Relaxed structures: PdNiGeSi

In PdNiGeSi, one Ge atom in 8 (next to 2 Ge, 2 Ni and 4 Pd) was replaced by Al, Pb or Bi. All runs used one cell of 32 atoms, in which the atoms and the lattice relaxed.

PdNiGeSi (Pm), relaxed in PBEsol:
{"group": "Pm", "cell": {"a": 5.492, "b": 3.369, "c": 5.972, "beta": 90.07}, "sites": [["Ge", "1a", 0.1787, 0, 0.56], ["Ge", "1b", 0.8095, 0.5, 0.3946], ["Ni", "1a", 0.016, 0, 0.1851], ["Ni", "1a", 0.499, 0, 0.2969], ["Pd", "1b", 0.5011, 0.5, 0.6966], ["Pd", "1b", 0.9947, 0.5, 0.8272], ["Si", "1a", 0.6824, 0, 0.9465], ["Si", "1b", 0.3185, 0.5, 0.0932]]}

PdNiGeSi (Pm), relaxed in r2SCAN:
{"group": "Pm", "cell": {"a": 5.494, "b": 3.39, "c": 6.021, "beta": 90.05}, "sites": [["Ge", "1a", 0.1794, 0, 0.5586], ["Ge", "1b", 0.8091, 0.5, 0.3958], ["Ni", "1a", 0.0137, 0, 0.1869], ["Ni", "1a", 0.4975, 0, 0.2934], ["Pd", "1b", 0.5024, 0.5, 0.6992], ["Pd", "1b", 0.9964, 0.5, 0.8265], ["Si", "1a", 0.6829, 0, 0.9474], ["Si", "1b", 0.3184, 0.5, 0.0922]]}

Al substituting for Ge (next to 2 Ge, 2 Ni and 4 Pd) in PdNiGeSi (Pm), 1 in 8, relaxed in PBEsol:
32
Lattice="-5.4707 0 5.9828 5.4782 0 5.9897 -5.4745 6.7263 -0.0035" pbc="T T T"
Pd -2.738 1.686 1.815
Pd -2.731 5.071 1.823
Al 0.963 0 2.628
Ge -4.484 3.385 2.637
Ge -1.019 1.66 3.603
Ge -1.039 5.044 3.616
Ge -6.493 5.067 3.6
Ni -2.751 0 4.214
Ni 2.767 0 4.223
Ni -2.731 3.343 4.207
Ni 0.094 0 4.899
Ni -5.39 3.358 4.865
Ni 0.084 3.368 4.869
Si -3.733 1.675 5.444
Si 1.74 1.678 5.407
Si -3.734 5.048 5.404
Si -1.73 0 6.313
Si 3.746 0 6.325
Si -7.221 3.373 6.297
Si -1.747 3.353 6.301
Pd -5.51 1.695 7.019
Pd -0.02 1.704 7.023
Pd -5.495 5.022 7.02
Pd -0.036 5.032 7.022
Pd -2.727 1.655 7.81
Pd -2.734 5.04 7.801
Ge 0.982 0 8.614
Ge -4.481 3.342 8.623
Ge -1.035 1.682 9.603
Ni -2.727 3.383 10.194
Ni 0.087 0 10.869
Si -3.73 5.051 11.43

Al substituting for Ge (next to 2 Ge, 2 Ni and 4 Pd) in PdNiGeSi (Pm), 1 in 8, relaxed in r2SCAN:
32
Lattice="-5.4675 0 6.0308 5.4731 0 6.036 -5.4703 6.7745 -0.0026" pbc="T T T"
Pd -2.729 1.697 1.814
Pd -2.725 5.118 1.828
Al 0.957 0 2.655
Ge -4.477 3.41 2.664
Ge -1.018 1.674 3.623
Ge -6.488 5.101 3.621
Ge -1.04 5.083 3.637
Ni -2.754 0 4.269
Ni 2.758 0 4.274
Ni -2.737 3.368 4.262
Ni 0.08 0 4.928
Ni -5.402 3.381 4.893
Ni 0.069 3.394 4.896
Si -3.729 1.687 5.493
Si 1.737 1.689 5.454
Si -3.733 5.086 5.451
Si -7.217 3.4 6.346
Si -1.746 3.374 6.348
Si -1.728 0 6.358
Si 3.745 0 6.369
Pd -5.497 1.706 7.079
Pd -0.013 1.717 7.082
Pd -5.484 5.058 7.079
Pd -0.027 5.068 7.081
Pd -2.726 5.077 7.848
Pd -2.722 1.656 7.861
Ge 0.986 0 8.689
Ge -4.474 3.365 8.697
Ge -1.037 1.691 9.671
Ni -2.734 3.406 10.295
Ni 0.073 0 10.945
Si -3.726 5.087 11.527

Pb substituting for Ge (next to 2 Ge, 2 Ni and 4 Pd) in PdNiGeSi (Pm), 1 in 8, relaxed in PBEsol:
32
Lattice="-5.5289 0 6.0537 5.5121 0 6.0384 -5.5205 6.7827 0.0077" pbc="T T T"
Pd -2.747 1.726 1.838
Pd -2.696 4.949 1.787
Pb 1.013 0 2.637
Ge -4.556 3.394 2.666
Ge -1.151 1.707 3.73
Ge -6.672 5.076 3.738
Ge -1.031 5.071 3.654
Ni -2.796 3.443 4.247
Ni -2.817 0 4.296
Ni 2.889 0 4.375
Ni 0.103 3.338 4.892
Ni -5.418 3.445 4.9
Ni -0.025 0 5.018
Si -3.785 1.732 5.465
Si 1.755 1.653 5.508
Si -3.765 5.13 5.516
Si -7.279 3.377 6.306
Si -1.758 3.405 6.298
Si -1.804 0 6.441
Si 3.825 0 6.447
Pd -5.584 1.816 7.012
Pd -0.063 4.967 7.005
Pd -0.021 1.706 7.098
Pd -5.541 5.076 7.106
Pd -2.704 1.834 7.833
Pd -2.755 5.057 7.884
Ge 0.996 0 8.69
Ge -4.564 3.388 8.712
Ge -1.04 1.712 9.7
Ni -2.804 3.339 10.293
Ni 0.074 0 10.965
Si -3.793 5.051 11.511

Pb substituting for Ge (next to 2 Ge, 2 Ni and 4 Pd) in PdNiGeSi (Pm), 1 in 8, relaxed in r2SCAN:
32
Lattice="-5.523 0 6.1135 5.5009 0 6.0932 -5.512 6.837 0.0102" pbc="T T T"
Pd -2.733 1.734 1.842
Pd -2.691 4.989 1.779
Pb 1.019 0 2.668
Ge -4.545 3.419 2.702
Ge -1.041 5.116 3.677
Ge -1.157 1.72 3.767
Ge -6.669 5.117 3.777
Ni -2.796 3.469 4.309
Ni -2.822 0 4.36
Ni 2.867 0 4.452
Ni 0.083 3.374 4.927
Ni -5.429 3.463 4.937
Ni -0.035 0 5.058
Si -3.781 1.746 5.52
Si 1.751 1.675 5.567
Si -3.761 5.162 5.578
Si -7.267 3.398 6.367
Si -1.755 3.439 6.357
Si -1.8 0 6.492
Si 3.826 0 6.504
Pd -5.565 1.83 7.084
Pd -0.053 5.007 7.074
Pd -0.013 1.719 7.17
Pd -5.525 5.118 7.18
Pd -2.702 1.848 7.882
Pd -2.744 5.103 7.945
Ge 0.993 0 8.779
Ge -4.556 3.418 8.805
Ge -1.052 1.721 9.78
Ni -2.807 3.368 10.412
Ni 0.055 0 11.053
Si -3.792 5.091 11.623

Bi substituting for Ge (next to 2 Ge, 2 Ni and 4 Pd) in PdNiGeSi (Pm), 1 in 8, relaxed in PBEsol:
32
Lattice="-5.5241 0 6.0663 5.4922 0 6.0373 -5.5081 6.822 0.0145" pbc="T T T"
Pd -2.731 1.731 1.84
Pd -2.697 4.973 1.783
Bi 0.991 0 2.631
Ge -4.549 3.397 2.671
Ge -1.03 5.101 3.66
Ge -1.183 1.728 3.773
Ge -6.691 5.094 3.787
Ni -2.819 0 4.307
Ni -2.796 3.483 4.258
Ni 2.871 0 4.374
Ni 0.1 3.353 4.894
Ni -5.409 3.469 4.909
Ni -0.029 0 5.018
Si -3.779 1.749 5.456
Si 1.755 1.661 5.522
Si -3.753 5.161 5.537
Si -7.271 3.392 6.324
Si -1.763 3.43 6.309
Si -1.812 0 6.449
Si 3.815 0 6.448
Pd -5.566 1.84 7.019
Pd -0.058 4.982 7.005
Pd -0.03 1.711 7.101
Pd -5.538 5.111 7.116
Pd -2.713 1.849 7.835
Pd -2.747 5.091 7.892
Ge 0.985 0 8.689
Ge -4.565 3.425 8.723
Ge -1.046 1.721 9.712
Ni -2.812 3.339 10.309
Ni 0.057 0 10.971
Si -3.795 5.073 11.508

Bi substituting for Ge (next to 2 Ge, 2 Ni and 4 Pd) in PdNiGeSi (Pm), 1 in 8, relaxed in r2SCAN:
32
Lattice="-5.5306 0 6.1271 5.4969 0 6.0962 -5.5138 6.8597 0.0154" pbc="T T T"
Pd -2.722 1.735 1.843
Pd -2.695 5.001 1.775
Bi 1.002 0 2.665
Ge -4.547 3.413 2.707
Ge -1.041 5.131 3.683
Ge -1.193 1.736 3.809
Ge -6.707 5.124 3.824
Ni -2.805 3.5 4.323
Ni -2.833 0 4.373
Ni 2.855 0 4.451
Ni 0.082 3.381 4.932
Ni -5.431 3.478 4.947
Ni -0.039 0 5.058
Si -3.783 1.76 5.518
Si 1.756 1.678 5.586
Si -3.758 5.182 5.602
Si -7.273 3.405 6.384
Si -1.76 3.455 6.369
Si -1.809 0 6.5
Si 3.823 0 6.502
Pd -5.561 1.848 7.093
Pd -0.047 5.012 7.078
Pd -0.019 1.717 7.177
Pd -5.533 5.143 7.192
Pd -2.712 1.859 7.887
Pd -2.739 5.125 7.955
Ge 0.988 0 8.787
Ge -4.564 3.447 8.818
Ge -1.057 1.729 9.794
Ni -2.822 3.359 10.434
Ni 0.039 0 11.063
Si -3.8 5.1 11.629
